Relaxed structures from a DFT study of Cu on B's site in BAs (F-43m)

They can include metastable forms and reference structures, such as a clean host or a free molecule. Learned potentials proposed many of the starting structures, and made any amorphous part.

A periodic cell (BAs), relaxed in r2SCAN:
{"group": "Imm2", "cell": {"a": 3.383, "b": 3.383, "c": 4.784}, "sites": [["As", "2b", 0, 0.5, 0.7506], ["B", "2a", 0, 0, 0.9993]]}

A periodic cell (27 As, 26 B and 1 Cu atoms, charge -2), relaxed in r2SCAN:
54
Lattice="-7.1767 0 7.1767 0 7.1767 7.1767 -7.1767 7.1767 0" pbc="T T T"
As -3.588 3.589 3.579
As -5.985 5.987 3.567
As -8.367 8.368 3.567
B -9.572 4.78 4.79
B -4.789 4.791 4.786
B -7.176 7.178 4.785
B -9.563 9.564 4.786
As -5.979 3.577 5.979
As -8.373 5.981 5.979
As -3.575 5.981 5.978
As -10.778 8.374 5.978
As -5.979 8.375 5.979
As -8.373 10.778 5.979
B -7.173 4.782 7.181
B -9.573 7.18 7.181
B -4.779 7.176 7.181
B -11.939 9.593 7.211
B -7.178 9.574 7.181
B -9.59 11.938 7.21
As -8.365 3.571 8.366
As -10.783 5.988 8.366
As -5.978 5.98 8.375
As -13.097 8.437 8.429
As -8.374 8.376 8.374
As -3.569 8.368 8.366
As -10.764 10.766 8.361
As -5.987 10.785 8.366
As -8.432 13.095 8.429
B -9.562 4.791 9.561
B -11.949 7.207 9.588
B -7.176 7.178 9.579
B -14.324 9.581 9.585
B -9.57 9.572 9.583
B -4.79 9.564 9.561
B -11.958 11.96 9.583
B -7.205 11.951 9.585
B -9.579 14.325 9.588
As -8.372 5.982 10.776
As -10.763 8.359 10.768
As -5.98 8.373 10.777
As -13.172 10.769 10.767
As -8.356 10.764 10.767
As -10.765 13.173 10.768
B -9.584 7.21 11.951
B -11.957 9.575 11.967
B -7.206 9.585 11.954
B -14.323 11.947 11.954
B -11.945 14.322 11.951
As -8.436 8.439 13.09
As -13.094 13.093 13.09
As -10.764 10.766 13.174
Cu -7.177 7.178 14.342
B -9.573 9.577 14.327
B -11.955 11.956 14.327

A periodic cell (27 As, 26 B and 1 Cu atoms), relaxed in r2SCAN:
54
Lattice="-7.1767 0 7.1767 0 7.1767 7.1767 -7.1767 7.1767 0" pbc="T T T"
B -0.006 2.409 2.416
B -7.169 4.769 2.416
B -9.579 7.183 2.414
B -4.774 7.172 2.413
As -3.587 3.59 3.591
As -5.976 5.979 3.61
As -8.375 8.376 3.61
B -4.779 4.781 4.8
B -7.176 7.178 4.796
B -9.572 9.575 4.8
As -5.997 3.582 5.979
As -8.378 5.977 5.982
As -3.577 5.998 5.98
As -10.774 8.357 5.98
As -5.973 8.379 5.982
As -8.354 10.774 5.979
B -4.809 2.372 7.156
B -7.181 4.784 7.18
B -2.366 4.808 7.157
B -9.572 7.174 7.18
B -4.78 7.182 7.18
B -7.172 9.571 7.18
As -8.375 3.583 8.367
As -10.774 5.979 8.367
As -5.981 5.984 8.367
As -8.371 8.371 8.368
As -3.577 8.377 8.367
As -10.765 10.766 8.382
As -5.977 10.772 8.367
As -13.115 8.423 8.512
As -8.414 13.108 8.514
B -9.568 4.788 9.566
B -4.787 4.789 9.561
B -7.176 7.177 9.566
B -9.565 9.567 9.561
B -4.784 9.568 9.567
As -8.368 5.985 10.767
As -10.758 8.374 10.767
As -5.985 8.371 10.767
As -13.158 10.769 10.767
As -8.37 10.763 10.767
As -10.771 13.158 10.768
B -9.585 7.197 11.929
B -7.198 9.589 11.928
B -14.33 11.944 11.928
B -11.944 14.336 11.93
B -11.955 9.575 11.958
B -9.574 11.957 11.958
As -8.455 8.468 13.085
As -13.075 13.065 13.086
As -10.765 10.766 13.171
Cu -7.178 7.177 14.301
B -9.585 9.589 14.328
B -11.945 11.944 14.328

A periodic cell (27 As, 26 B and 1 Cu atoms, atomic moments summing to 1.4 μB), relaxed in r2SCAN:
54
Lattice="-7.1767 0 7.1767 0 7.1767 7.1767 -7.1767 7.1767 0" pbc="T T T"
B -4.756 4.756 -0.001
B -4.79 2.387 2.401
As -3.588 3.59 3.587
As -5.984 5.985 3.579
As -8.369 8.371 3.579
B -9.567 4.786 4.787
B -4.788 4.789 4.784
B -11.946 7.166 4.779
B -7.176 7.178 4.781
B -9.564 9.566 4.784
B -4.785 9.569 4.787
As -5.987 3.594 5.978
As -8.371 5.984 5.977
As -3.59 5.988 5.978
As -10.762 8.368 5.978
As -5.981 8.372 5.977
As -8.365 10.762 5.978
B -9.596 2.423 7.175
B -4.766 2.413 7.165
B -7.177 4.79 7.181
B -2.409 4.765 7.165
B -9.566 7.177 7.181
B -4.787 7.179 7.181
B -7.175 9.566 7.181
As -8.373 3.593 8.369
As -10.762 5.98 8.369
As -5.984 5.986 8.374
As -8.368 8.369 8.373
As -3.59 8.376 8.369
As -10.764 10.766 8.378
As -5.979 10.763 8.369
As -13.075 8.459 8.455
As -8.453 13.073 8.455
B -7.175 2.408 9.575
B -9.562 4.791 9.578
B -4.787 4.789 9.571
B -11.948 7.176 9.575
B -7.176 7.178 9.58
B -2.404 7.179 9.575
B -9.565 9.567 9.571
B -7.177 11.948 9.574
As -8.365 5.986 10.78
As -10.763 8.373 10.767
As -5.987 8.37 10.78
As -13.159 10.765 10.765
As -8.369 10.767 10.765
As -10.766 13.159 10.767
B -9.583 7.19 11.955
B -7.193 9.587 11.955
B -14.336 11.945 11.955
As -8.481 8.49 13.102
As -13.047 13.042 13.102
As -10.764 10.766 13.161
Cu -7.176 7.178 14.306

A periodic cell (27 As, 26 B and 1 Cu atoms, charge +2), relaxed in r2SCAN:
54
Lattice="-7.1767 0 7.1767 0 7.1767 7.1767 -7.1767 7.1767 0" pbc="T T T"
B -2.447 2.43 0.018
B -4.749 4.732 0.018
B -0.024 2.393 2.368
B -2.395 4.783 2.406
B -4.789 7.146 2.366
As -3.598 3.58 3.588
As -5.994 5.978 3.578
As -8.376 8.361 3.577
B -2.396 2.38 4.766
B -4.8 4.78 4.766
B -7.186 7.169 4.766
B -2.415 7.159 4.776
B -4.798 9.556 4.776
B -7.181 11.935 4.774
As -5.999 3.6 5.972
As -8.378 5.979 5.972
As -3.616 5.98 5.973
As -10.756 8.358 5.973
As -5.994 8.359 5.972
As -8.373 10.737 5.971
B -4.776 2.404 7.12
B -2.419 4.757 7.12
B -7.189 4.787 7.171
B -9.57 7.166 7.171
B -4.802 7.171 7.171
B -7.182 9.551 7.171
As -8.385 3.603 8.369
As -10.752 5.968 8.369
As -5.997 5.981 8.368
As -8.374 8.356 8.368
As -3.62 8.371 8.37
As -5.986 10.735 8.369
As -10.774 10.758 8.387
As -13.064 8.472 8.453
As -8.483 13.044 8.453
B -2.406 7.193 9.543
B -7.169 11.945 9.546
B -4.8 4.783 9.552
B -7.186 7.169 9.571
B -9.571 9.556 9.552
B -4.801 9.554 9.583
As -8.368 5.98 10.778
As -10.771 8.379 10.764
As -6.004 8.357 10.779
As -13.157 10.752 10.759
As -8.391 10.763 10.759
As -10.776 13.136 10.764
B -4.781 7.178 11.953
B -7.192 9.579 11.951
B -9.573 11.959 11.953
As -8.536 8.527 13.112
As -13.015 12.984 13.111
As -10.774 10.757 13.151
Cu -7.182 7.173 14.236

A periodic cell (27 As, 26 B and 1 Cu atoms, charge -1, atomic moments summing to 0.7 μB), relaxed in r2SCAN:
54
Lattice="-7.1767 0 7.1767 0 7.1767 7.1767 -7.1767 7.1767 0" pbc="T T T"
B -7.185 4.772 2.415
B -9.579 7.168 2.415
B -4.773 7.187 2.415
As -3.588 3.59 3.585
As -5.98 5.983 3.59
As -8.372 8.373 3.59
B -4.784 4.786 4.795
B -7.176 7.178 4.793
B -9.568 9.57 4.795
As -5.988 3.579 5.979
As -8.375 5.979 5.981
As -3.576 5.99 5.979
As -10.776 8.366 5.979
As -5.977 8.377 5.981
As -8.364 10.776 5.979
B -7.177 4.783 7.181
B -9.573 7.177 7.181
B -4.779 7.179 7.181
B -11.962 9.571 7.184
B -7.175 9.573 7.181
B -9.566 11.961 7.184
As -8.371 3.577 8.366
As -10.779 5.982 8.366
As -5.98 5.983 8.37
As -8.372 8.373 8.37
As -3.573 8.373 8.366
As -10.764 10.766 8.371
As -5.981 10.778 8.366
As -13.109 8.427 8.475
As -8.419 13.105 8.475
B -9.564 4.79 9.565
B -4.785 4.787 9.572
B -7.176 7.178 9.573
B -14.344 9.584 9.592
B -9.567 9.569 9.572
B -4.787 9.566 9.565
As -8.37 5.984 10.773
As -10.762 8.367 10.765
As -5.982 8.372 10.773
As -13.165 10.768 10.764
As -8.364 10.764 10.764
As -10.767 13.165 10.765
B -9.586 7.203 11.94
B -7.202 9.589 11.941
B -14.327 11.943 11.94
B -11.942 14.329 11.94
B -11.957 9.574 11.963
B -9.572 11.958 11.964
As -8.449 8.457 13.082
As -13.079 13.075 13.082
As -10.764 10.766 13.171
Cu -7.176 7.178 14.312
B -9.58 9.584 14.328
B -11.949 11.948 14.328

A periodic cell (27 As, 26 B and 1 Cu atoms, charge +1, atomic moments summing to 0.7 μB), relaxed in r2SCAN:
54
Lattice="-7.1767 0 7.1767 0 7.1767 7.1767 -7.1767 7.1767 0" pbc="T T T"
B -2.397 0.02 2.394
B -4.782 2.396 2.399
B -7.161 4.777 2.396
As -3.583 3.596 3.591
As -5.977 5.989 3.596
As -8.367 8.378 3.596
B -4.766 0.004 4.767
B -7.184 2.418 4.765
B -2.385 2.4 4.785
B -9.566 4.792 4.782
B -4.779 4.792 4.785
B -7.171 7.184 4.784
As -5.988 3.602 5.977
As -8.369 5.988 5.979
As -3.586 6 5.98
As -10.755 8.369 5.979
As -5.975 8.38 5.98
As -8.355 10.766 5.979
B -4.779 2.402 7.14
B -2.384 4.791 7.141
B -9.594 2.43 7.173
B -11.927 4.761 7.173
B -7.174 4.796 7.178
B -9.56 7.181 7.179
B -4.782 7.188 7.178
B -7.167 9.572 7.178
As -8.371 3.603 8.369
As -10.755 5.983 8.368
As -5.98 5.995 8.37
As -8.361 8.375 8.37
As -3.588 8.384 8.37
As -10.759 10.774 8.389
As -5.972 10.765 8.37
As -13.073 8.464 8.487
As -8.445 13.081 8.489
B -7.182 2.413 9.572
B -9.559 4.797 9.576
B -4.786 4.797 9.56
B -11.947 7.17 9.57
B -7.171 7.184 9.571
B -9.558 9.571 9.56
As -8.358 5.994 10.775
As -10.753 8.384 10.771
As -5.984 8.377 10.774
As -13.151 10.774 10.768
As -8.371 10.773 10.768
As -10.766 13.159 10.771
B -9.577 7.188 11.944
B -14.336 11.952 11.944
B -11.957 9.575 11.956
As -8.479 8.504 13.1
As -13.039 13.042 13.102
As -10.761 10.771 13.164
Cu -7.171 7.186 14.293

A periodic cell (64 As, 63 B and 1 Cu atoms), relaxed in r2SCAN:
128
Lattice="-9.5689 0 9.5689 0 9.5689 9.5689 -9.5689 9.5689 0" pbc="T T T"
B -2.366 0.017 2.367
B -4.79 7.177 2.386
As -3.586 3.585 3.581
As -5.982 5.975 3.583
As -8.368 8.376 3.584
As -10.746 10.769 3.579
B -4.783 0.014 4.78
B -2.39 2.386 4.775
B -4.786 4.78 4.782
B -0.001 4.786 4.785
B -11.953 7.182 4.78
B -7.177 7.176 4.781
B -9.564 9.567 4.78
As -5.986 3.583 5.98
As -8.372 5.982 5.979
As -3.588 5.976 5.976
As -10.762 8.378 5.979
As -5.978 8.372 5.977
As -13.157 10.765 5.98
As -8.371 10.762 5.977
As -10.766 13.148 5.975
B -9.566 16.706 7.142
B -7.201 0.01 7.19
B -4.796 2.385 7.178
B -11.964 4.8 7.17
B -7.181 4.783 7.178
B -14.356 7.181 7.18
B -9.568 7.179 7.174
B -4.778 7.178 7.176
B -11.964 9.567 7.175
B -7.172 9.569 7.173
B -9.568 11.955 7.174
B -11.965 14.34 7.171
B -7.176 14.35 7.174
As -8.382 3.584 8.375
As -10.765 5.987 8.371
As -5.981 5.982 8.368
As -13.162 8.377 8.374
As -8.37 8.375 8.368
As -3.578 8.381 8.366
As -15.568 10.764 8.389
As -10.767 10.762 8.37
As -5.974 10.763 8.367
As -13.162 13.148 8.369
As -8.371 13.148 8.369
As -10.768 15.526 8.365
Cu -9.553 0.05 9.554
B -9.569 4.792 9.566
B -4.777 4.79 9.561
B -11.964 7.18 9.566
B -7.174 7.18 9.565
B -14.363 9.567 9.57
B -9.569 9.568 9.566
B -4.777 9.569 9.562
B -16.724 12.001 9.59
B -11.965 11.955 9.567
B -7.173 11.955 9.564
B -9.568 14.342 9.566
B -4.788 14.355 9.565
B -11.968 16.724 9.562
B -7.159 16.711 9.563
As -3.575 10.77 10.743
As -10.759 3.587 10.756
As -13.158 5.982 10.761
As -8.372 5.987 10.76
As -15.561 8.377 10.764
As -10.768 8.374 10.762
As -5.976 8.378 10.757
As -13.164 10.763 10.763
As -8.37 10.763 10.761
As -10.767 13.148 10.762
As -5.976 13.149 10.76
As -15.537 13.178 10.762
As -13.167 15.534 10.759
As -8.367 15.526 10.765
As -10.803 17.812 10.819
As -17.858 10.847 10.874
B -4.778 7.182 11.95
B -11.958 4.785 11.953
B -7.174 4.797 11.96
B -9.569 7.18 11.957
B -16.715 9.594 11.994
B -11.965 9.569 11.959
B -7.175 9.567 11.957
B -19.109 12.011 11.994
B -14.356 11.964 11.959
B -9.57 11.955 11.959
B -4.777 11.955 11.954
B -7.173 14.338 11.96
B -11.958 14.354 11.956
B -9.563 16.715 11.979
As -10.766 5.982 13.151
As -13.161 8.372 13.152
As -8.374 8.376 13.154
As -15.532 10.761 13.173
As -10.77 10.765 13.156
As -5.982 10.766 13.152
As -17.941 13.182 13.173
As -13.161 13.158 13.15
As -8.373 13.15 13.155
As -10.762 15.532 13.169
As -15.545 15.553 13.152
As -13.152 17.934 13.151
B -7.18 7.178 14.348
B -14.353 9.577 14.35
B -11.966 11.968 14.346
B -9.568 14.358 14.344
B -11.96 7.178 14.35
B -9.573 9.567 14.35
B -16.744 11.964 14.352
B -7.183 11.954 14.356
B -14.352 14.36 14.351
As -10.769 8.376 15.549
As -13.174 10.763 15.526
As -15.549 13.155 15.544
As -10.769 13.183 15.527
As -17.943 15.526 15.526
As -13.158 15.557 15.544
As -15.555 17.932 15.549
As -8.393 10.768 15.555
B -11.99 9.599 16.708
B -14.352 11.966 16.739
B -9.598 12.007 16.709
As -10.854 10.847 17.843
As -13.17 13.18 17.935
As -15.534 15.529 17.94
As -17.902 17.796 17.883
B -11.987 12.004 19.107

A periodic cell (64 As, 63 B and 1 Cu atoms, charge -1, atomic moments summing to 0.7 μB), relaxed in r2SCAN:
128
Lattice="-9.5689 0 9.5689 0 9.5689 9.5689 -9.5689 9.5689 0" pbc="T T T"
As -3.586 3.587 3.582
As -5.983 5.981 3.583
As -8.373 8.378 3.578
As -10.753 10.766 3.576
B -4.783 0.001 4.781
B -4.785 4.782 4.782
B -7.18 7.179 4.78
B -9.567 9.567 4.779
B -11.958 11.955 4.777
As -5.984 3.586 5.98
As -8.373 5.981 5.978
As -3.587 5.981 5.979
As -10.763 8.375 5.976
As -5.979 8.374 5.977
As -13.158 10.765 5.979
As -8.372 10.764 5.976
As -10.765 13.154 5.976
B -7.182 4.781 7.179
B -9.569 7.177 7.174
B -4.781 7.18 7.179
B -11.962 9.565 7.174
B -7.175 9.569 7.174
B -14.36 11.954 7.179
B -9.568 11.956 7.173
B -11.961 14.346 7.175
As -8.379 3.582 8.375
As -10.765 5.983 8.37
As -5.981 5.982 8.37
As -13.161 8.375 8.371
As -8.371 8.374 8.368
As -3.579 8.38 8.37
As -15.563 10.764 8.382
As -10.766 10.764 8.369
As -5.977 10.765 8.369
As -13.159 13.153 8.37
As -8.372 13.154 8.368
As -10.764 15.542 8.369
Cu -9.561 0.04 9.558
B -9.569 4.786 9.567
B -11.962 7.177 9.565
B -7.176 7.177 9.567
B -14.358 9.566 9.568
B -9.569 9.567 9.567
B -4.78 9.568 9.565
B -16.721 11.993 9.594
B -11.963 11.956 9.567
B -7.175 11.957 9.565
B -9.568 14.345 9.566
B -14.348 14.355 9.569
B -11.978 16.719 9.575
As -10.761 3.582 10.757
As -13.158 5.982 10.761
As -8.373 5.983 10.762
As -15.56 8.378 10.762
As -10.767 8.373 10.763
As -5.978 8.375 10.761
As -13.161 10.764 10.763
As -8.372 10.765 10.763
As -3.577 10.767 10.75
As -15.535 13.177 10.759
As -10.766 13.154 10.763
As -5.979 13.155 10.761
As -13.168 15.536 10.757
As -8.371 15.542 10.761
As -10.817 17.839 10.819
As -17.859 10.847 10.856
B -11.957 4.782 11.953
B -7.174 4.789 11.961
B -14.357 7.179 11.955
B -9.568 7.177 11.959
B -4.782 7.176 11.956
B -16.719 9.593 11.987
B -11.962 9.569 11.96
B -7.176 9.566 11.959
B -19.111 11.997 11.989
B -14.355 11.962 11.96
B -9.57 11.956 11.96
B -4.78 11.954 11.954
B -7.178 14.346 11.958
B -11.961 14.351 11.959
B -9.577 16.717 11.978
B -11.959 19.132 11.957
As -10.765 5.981 13.154
As -13.159 8.374 13.156
As -8.374 8.375 13.157
As -15.534 10.759 13.17
As -10.768 10.766 13.158
As -5.981 10.765 13.154
As -17.944 13.177 13.17
As -13.159 13.157 13.153
As -8.374 13.155 13.156
As -10.76 15.536 13.166
As -15.548 15.553 13.153
As -13.159 17.942 13.157
B -9.573 14.355 14.347
B -11.958 16.745 14.349
B -11.957 7.179 14.353
B -7.177 7.174 14.351
B -14.353 9.577 14.351
B -9.571 9.568 14.353
B -16.743 11.961 14.35
B -11.965 11.964 14.351
B -7.182 11.954 14.355
B -19.134 14.353 14.354
B -14.353 14.354 14.351
As -13.173 10.76 15.531
As -15.55 13.155 15.546
As -10.763 13.178 15.531
As -17.946 15.532 15.531
As -13.157 15.554 15.545
As -15.547 17.941 15.543
As -10.764 8.378 15.555
As -8.385 10.766 15.558
B -11.987 9.595 16.715
B -14.352 11.962 16.74
B -9.597 11.994 16.714
B -16.743 14.35 16.742
B -11.964 14.359 16.74
B -19.126 16.711 16.717
B -14.354 16.743 16.745
B -16.747 19.128 16.742
As -10.853 10.848 17.851
As -13.172 13.177 17.941
As -15.535 15.533 17.944
As -17.887 17.828 17.88
B -11.989 11.995 19.107
B -14.356 14.353 19.131
B -16.724 16.713 19.123

A periodic cell (64 As, 63 B and 1 Cu atoms, charge +1, atomic moments summing to 0.7 μB), relaxed in r2SCAN:
128
Lattice="-9.5689 0 9.5689 0 9.5689 9.5689 -9.5689 9.5689 0" pbc="T T T"
B -4.789 4.788 -0.001
B -2.398 0.022 2.396
B -9.564 7.163 2.411
B -4.781 7.173 2.39
As -3.587 3.583 3.583
As -5.979 5.977 3.586
As -8.367 8.372 3.596
As -10.757 10.763 3.59
B -4.784 0.018 4.782
B -2.391 2.393 4.781
B -4.785 4.782 4.783
B -0.006 4.786 4.784
B -11.957 7.182 4.783
B -7.175 7.172 4.786
B -9.566 9.567 4.785
B -7.176 11.96 4.785
As -5.983 3.582 5.979
As -8.373 5.977 5.982
As -3.588 5.979 5.978
As -10.762 8.374 5.981
As -5.982 8.369 5.979
As -13.153 10.765 5.98
As -8.373 10.762 5.981
As -10.766 13.154 5.979
B -7.171 0.018 7.167
B -4.785 2.392 7.175
B -11.964 4.792 7.171
B -7.182 4.776 7.179
B -2.391 4.785 7.174
B -14.351 7.182 7.177
B -9.569 7.175 7.175
B -4.784 7.176 7.175
B -11.96 9.568 7.175
B -7.177 9.568 7.174
B -9.568 11.961 7.174
B -4.791 11.962 7.17
B -7.18 14.356 7.176
As -8.386 3.573 8.374
As -10.764 5.979 8.37
As -5.985 5.978 8.369
As -13.153 8.373 8.372
As -8.374 8.371 8.369
As -3.592 8.381 8.365
As -15.546 10.761 8.378
As -10.764 10.764 8.37
As -5.984 10.763 8.369
As -13.155 13.154 8.367
As -8.374 13.154 8.371
As -10.762 15.544 8.37
Cu -9.576 0.061 9.558
B -9.57 4.783 9.566
B -4.78 4.787 9.558
B -16.723 7.163 9.569
B -11.96 7.175 9.566
B -7.178 7.175 9.565
B -2.402 7.174 9.56
B -14.35 9.566 9.569
B -9.569 9.569 9.566
B -4.787 9.569 9.563
B -16.726 11.978 9.573
B -11.96 11.961 9.566
B -7.177 11.961 9.566
B -9.567 14.356 9.567
As -10.761 3.575 10.752
As -13.153 5.977 10.762
As -8.375 5.978 10.76
As -15.539 8.372 10.767
As -10.766 8.37 10.761
As -5.985 8.374 10.758
As -13.155 10.763 10.761
As -8.374 10.765 10.761
As -3.591 10.766 10.751
As -15.537 13.167 10.767
As -10.764 13.155 10.76
As -5.982 13.154 10.762
As -13.17 15.538 10.764
As -8.37 15.541 10.763
As -17.821 10.818 10.889
As -10.836 17.837 10.855
B -11.957 4.778 11.954
B -7.177 4.789 11.958
B -9.569 7.176 11.957
B -4.786 7.183 11.953
B -16.698 9.574 12.006
B -11.961 9.568 11.958
B -7.178 9.569 11.956
B -19.129 11.982 11.982
B -14.351 11.96 11.958
B -9.57 11.961 11.958
B -4.785 11.961 11.957
B -11.958 14.359 11.954
B -7.176 14.351 11.959
As -10.766 5.978 13.15
As -13.159 13.159 13.15
As -13.156 8.369 13.153
As -8.377 8.374 13.15
As -15.525 10.761 13.18
As -10.768 10.764 13.152
As -5.984 10.765 13.152
As -17.935 13.168 13.169
As -8.372 13.153 13.153
As -15.549 15.548 13.152
As -10.766 15.535 13.169
As -13.165 17.931 13.162
B -11.96 7.176 14.35
B -7.18 7.181 14.345
B -14.355 9.568 14.349
B -9.572 9.568 14.347
B -11.966 11.965 14.343
B -14.355 14.359 14.349
B -9.567 14.357 14.345
B -7.181 11.96 14.352
As -10.77 8.379 15.542
As -13.186 10.764 15.516
As -8.385 10.764 15.545
As -15.551 13.156 15.546
As -10.772 13.174 15.526
As -17.938 15.535 15.531
As -13.157 15.55 15.545
As -15.542 17.929 15.537
B -9.57 7.17 16.727
B -12.011 9.588 16.692
B -9.593 11.991 16.708
As -10.886 10.832 17.818
As -13.176 13.173 17.931
As -15.534 15.533 17.935
As -17.853 17.836 17.867
B -11.995 11.991 19.114

A periodic cell (64 As, 63 B and 1 Cu atoms, charge -2), relaxed in r2SCAN:
128
Lattice="-9.5689 0 9.5689 0 9.5689 9.5689 -9.5689 9.5689 0" pbc="T T T"
Cu 0 -0.001 0
As -3.585 3.584 3.584
As -5.982 5.981 3.585
As -8.376 8.376 3.571
As -10.759 10.759 3.571
B -4.784 4.782 4.784
B -7.183 7.183 4.779
B -9.568 9.568 4.777
B -11.953 11.953 4.779
As -5.983 3.584 5.983
As -8.373 5.977 5.976
As -3.585 5.982 5.981
As -10.764 8.374 5.976
As -5.978 8.372 5.977
As -13.161 10.764 5.974
As -8.374 10.764 5.976
As -10.765 13.161 5.975
B -7.184 4.78 7.183
B -9.57 7.176 7.174
B -4.78 7.184 7.183
B -11.964 9.569 7.174
B -7.176 9.569 7.174
B -14.357 11.953 7.184
B -9.569 11.963 7.173
B -11.953 14.358 7.183
As -8.378 3.571 8.377
As -10.764 5.978 8.372
As -5.977 5.977 8.371
As -13.161 8.374 8.373
As -8.372 8.371 8.371
As -3.571 8.378 8.376
As -15.566 10.76 8.377
As -10.766 10.766 8.37
As -5.979 10.764 8.372
As -13.161 13.161 8.371
As -8.374 13.16 8.373
As -10.76 15.566 8.377
B -9.569 4.78 9.567
B -11.963 7.176 9.566
B -7.175 7.175 9.569
B -14.359 9.569 9.569
B -9.569 9.569 9.568
B -4.779 9.569 9.567
B -16.723 11.985 9.6
B -11.963 11.963 9.568
B -7.176 11.963 9.568
B -14.353 14.355 9.579
B -9.569 14.359 9.568
B -11.985 16.722 9.598
As -10.759 3.571 10.758
As -13.16 5.977 10.763
As -8.374 5.977 10.763
As -15.565 8.376 10.76
As -10.767 8.371 10.765
As -5.977 8.374 10.763
As -17.87 10.834 10.836
As -13.16 10.765 10.763
As -8.371 10.766 10.766
As -3.571 10.759 10.757
As -15.536 13.171 10.757
As -10.764 13.16 10.763
As -5.976 13.16 10.763
As -13.17 15.537 10.758
As -8.377 15.564 10.76
As -10.835 17.869 10.834
B -11.953 4.78 11.952
B -14.357 7.183 11.953
B -9.568 7.176 11.962
B -16.72 9.6 11.985
B -11.963 9.57 11.962
B -7.175 9.568 11.963
B -19.106 11.984 11.983
B -14.354 11.964 11.962
B -9.57 11.963 11.962
B -4.779 11.953 11.951
B -16.743 14.353 11.962
B -11.964 14.354 11.962
B -7.183 14.357 11.953
B -14.353 16.744 11.962
B -9.599 16.722 11.984
B -11.983 19.107 11.981
As -10.765 5.977 13.159
As -13.16 8.372 13.159
As -8.374 8.373 13.16
As -15.535 10.76 13.17
As -10.765 10.765 13.159
As -5.976 10.765 13.16
As -17.948 13.17 13.169
As -13.157 13.157 13.155
As -8.372 13.16 13.16
As -10.759 15.536 13.169
As -15.551 15.552 13.154
As -13.168 17.949 13.167
B -11.953 7.184 14.357
B -14.354 9.578 14.352
B -9.57 9.57 14.357
B -16.743 11.964 14.352
B -11.964 11.965 14.352
B -7.184 11.953 14.356
B -19.127 14.354 14.352
B -14.354 14.355 14.353
B -9.579 14.354 14.351
B -16.743 16.743 14.353
B -11.964 16.744 14.351
B -14.353 19.125 14.352
As -13.172 10.76 15.533
As -15.551 13.157 15.55
As -10.759 13.171 15.534
As -17.948 15.537 15.536
As -15.539 17.95 15.537
As -10.76 8.378 15.565
As -8.379 10.76 15.565
As -13.156 15.552 15.55
B -11.986 9.601 16.719
B -14.354 11.964 16.742
B -9.602 11.985 16.72
B -16.744 14.354 16.742
B -11.964 14.353 16.742
B -19.107 16.723 16.721
B -14.354 16.744 16.742
B -16.724 19.107 16.723
As -10.836 10.835 17.869
As -13.171 13.17 17.946
As -15.537 15.537 17.946
As -17.872 17.87 17.871
B -11.984 11.985 19.104
B -14.354 14.354 19.125
B -16.722 16.722 19.106

A periodic cell (64 As and 64 B atoms), relaxed in r2SCAN:
128
Lattice="-9.5689 0 9.5689 0 9.5689 9.5689 -9.5689 9.5689 0" pbc="T T T"
B 0 0 0
B -2.393 2.393 0
B -4.784 4.785 0
B -7.177 7.177 0
B -2.393 0 2.392
B -4.785 2.392 2.392
B 0 2.393 2.393
B -7.177 4.785 2.392
B -2.392 4.785 2.392
B -9.569 7.177 2.392
B -4.784 7.177 2.393
B -7.176 9.569 2.392
As -3.588 3.588 3.588
As -5.98 5.98 3.588
As -8.372 8.372 3.588
As -10.765 10.764 3.588
B -4.785 0 4.785
B -7.177 2.392 4.785
B -2.392 2.392 4.785
B -9.569 4.785 4.785
B -4.785 4.784 4.784
B 0 4.785 4.785
B -11.961 7.177 4.785
B -7.176 7.177 4.785
B -2.393 7.177 4.785
B -9.569 9.568 4.784
B -4.785 9.569 4.785
B -7.177 11.961 4.785
As -5.981 3.588 5.98
As -8.373 5.981 5.981
As -3.588 5.98 5.98
As -10.765 8.372 5.98
As -5.981 8.373 5.981
As -13.157 10.765 5.981
As -8.373 10.764 5.98
As -10.765 13.157 5.981
B -7.177 0 7.177
B -9.569 2.392 7.176
B -4.784 2.393 7.177
B -11.962 4.785 7.177
B -7.176 4.785 7.177
B -2.393 4.785 7.177
B -14.354 7.177 7.176
B -9.569 7.177 7.177
B -4.785 7.177 7.176
B 0 7.177 7.177
B -11.961 9.569 7.177
B -7.177 9.569 7.177
B -2.392 9.569 7.177
B -9.569 11.961 7.176
B -4.784 11.961 7.177
B -7.176 14.354 7.177
As -8.372 3.588 8.372
As -10.765 5.98 8.373
As -5.98 5.981 8.373
As -13.157 8.372 8.372
As -8.372 8.373 8.373
As -3.588 8.372 8.372
As -15.549 10.765 8.373
As -10.765 10.765 8.373
As -5.98 10.764 8.373
As -13.157 13.157 8.373
As -8.372 13.157 8.372
As -10.765 15.549 8.373
B -7.176 2.392 9.569
B -9.569 4.784 9.569
B -4.784 4.785 9.569
B -11.961 7.177 9.569
B -7.177 7.177 9.569
B -2.392 7.177 9.569
B -14.353 9.569 9.569
B -9.569 9.569 9.569
B -4.784 9.569 9.569
B -11.961 11.961 9.569
B -7.176 11.961 9.569
B -9.569 14.353 9.569
As -10.765 3.588 10.765
As -13.157 5.981 10.765
As -8.373 5.98 10.764
As -15.549 8.372 10.765
As -10.765 8.373 10.765
As -5.98 8.372 10.765
As -17.942 10.765 10.765
As -13.157 10.764 10.764
As -8.373 10.765 10.765
As -3.589 10.764 10.764
As -15.55 13.157 10.765
As -10.765 13.157 10.765
As -5.981 13.157 10.765
As -13.157 15.549 10.765
As -8.373 15.549 10.764
As -10.765 17.942 10.765
B -7.177 4.785 11.961
B -9.569 7.177 11.961
B -4.784 7.177 11.961
B -11.962 9.569 11.961
B -7.176 9.569 11.961
B -14.354 11.961 11.961
B -9.569 11.961 11.961
B -11.961 14.354 11.961
As -10.765 5.981 13.157
As -13.157 8.373 13.157
As -8.372 8.372 13.157
As -15.549 10.765 13.157
As -10.765 10.764 13.157
As -5.98 10.765 13.157
As -17.941 13.157 13.157
As -13.157 13.157 13.157
As -8.373 13.157 13.157
As -15.549 15.549 13.157
As -10.765 15.55 13.158
As -13.157 17.942 13.157
B -7.176 7.177 14.354
B -9.569 9.568 14.353
B -11.961 11.961 14.354
B -14.353 14.353 14.353
As -10.765 8.372 15.549
As -13.157 10.765 15.55
As -8.373 10.764 15.549
As -15.549 13.157 15.549
As -10.765 13.157 15.55
As -17.942 15.549 15.55
As -13.157 15.549 15.549
As -15.55 17.942 15.55
As -10.765 10.765 17.942
As -13.157 13.157 17.942
As -15.549 15.55 17.942
As -17.941 17.942 17.942
